Relaxed structures: VSn2

Films of VSn2 were cut with (100) or (101) faces. Each has the bulk's composition, and bare surfaces. The in-plane lattice was held at the bulk's, and all atoms relaxed.

The (100) surface of VSn2 (I4/mcm), 10.0 Å film, relaxed in r2SCAN:
18
Lattice="6.7648 0 0 0 5.2673 0 0 0 21.886" pbc="T T F"
Sn 5.477 0 6.489
Sn 1.287 2.634 6.489
V 3.382 1.317 7.761
V 3.382 3.95 7.761
Sn 1.079 0 8.565
Sn 5.686 2.634 8.565
Sn 4.621 0 9.804
Sn 2.144 2.634 9.804
V 0 1.317 10.943
V 0 3.95 10.943
Sn 2.144 0 12.082
Sn 4.621 2.634 12.082
Sn 5.686 0 13.321
Sn 1.079 2.634 13.321
V 3.382 1.317 14.125
V 3.382 3.95 14.125
Sn 1.287 0 15.397
Sn 5.477 2.634 15.397

The (100) surface of VSn2 (I4/mcm), 10.0 Å film, relaxed in PBEsol:
18
Lattice="6.702 0 0 0 5.2417 0 0 0 21.886" pbc="T T F"
Sn 5.528 0 6.498
Sn 1.174 2.621 6.498
V 3.351 1.31 7.692
V 3.351 3.931 7.692
Sn 1.099 0 8.634
Sn 5.603 2.621 8.634
Sn 4.483 0 9.853
Sn 2.219 2.621 9.853
V 0 1.31 10.943
V 0 3.931 10.943
Sn 2.219 0 12.033
Sn 4.483 2.621 12.033
Sn 5.603 0 13.252
Sn 1.099 2.621 13.252
V 3.351 1.31 14.194
V 3.351 3.931 14.194
Sn 1.174 0 15.388
Sn 5.528 2.621 15.388

The (101) surface of VSn2 (I4/mcm), 10.3 Å film, relaxed in r2SCAN:
15
Lattice="5.4605 0.0055 0 -1.2755 5.3094 0 0 0 21.9769" pbc="T T F"
Sn 2.127 0.731 6.454
Sn 4.432 3.212 6.62
V 4.799 0.598 6.912
Sn 2.46 4.074 8.663
V 3.671 1.534 8.894
Sn 0.917 0.895 9.237
Sn -0.349 3.397 10.525
V 2.33 2.612 10.988
Sn 3.721 0.192 11.452
Sn 0.992 0.836 12.74
V 0.967 3.664 13.082
Sn 3.72 3.082 13.314
V -0.207 4.54 15.065
Sn 2.42 4.796 15.356
Sn 0.548 1.974 15.522

The (101) surface of VSn2 (I4/mcm), 10.3 Å film, relaxed in PBEsol:
15
Lattice="5.4155 0.001 0 -1.2693 5.2646 0 0 0 21.9769" pbc="T T F"
Sn 2.106 0.795 6.498
Sn 4.565 3.235 6.797
V 4.763 0.599 6.977
Sn 2.323 3.989 8.605
V 3.635 1.502 8.922
Sn 0.897 0.849 9.283
Sn -0.386 3.338 10.556
V 2.298 2.575 10.988
Sn 3.669 0.145 11.421
Sn 0.949 0.808 12.694
V 0.942 3.623 13.055
Sn 3.667 2.93 13.372
V -0.201 4.507 15
Sn 2.408 4.933 15.18
Sn 0.613 1.971 15.479
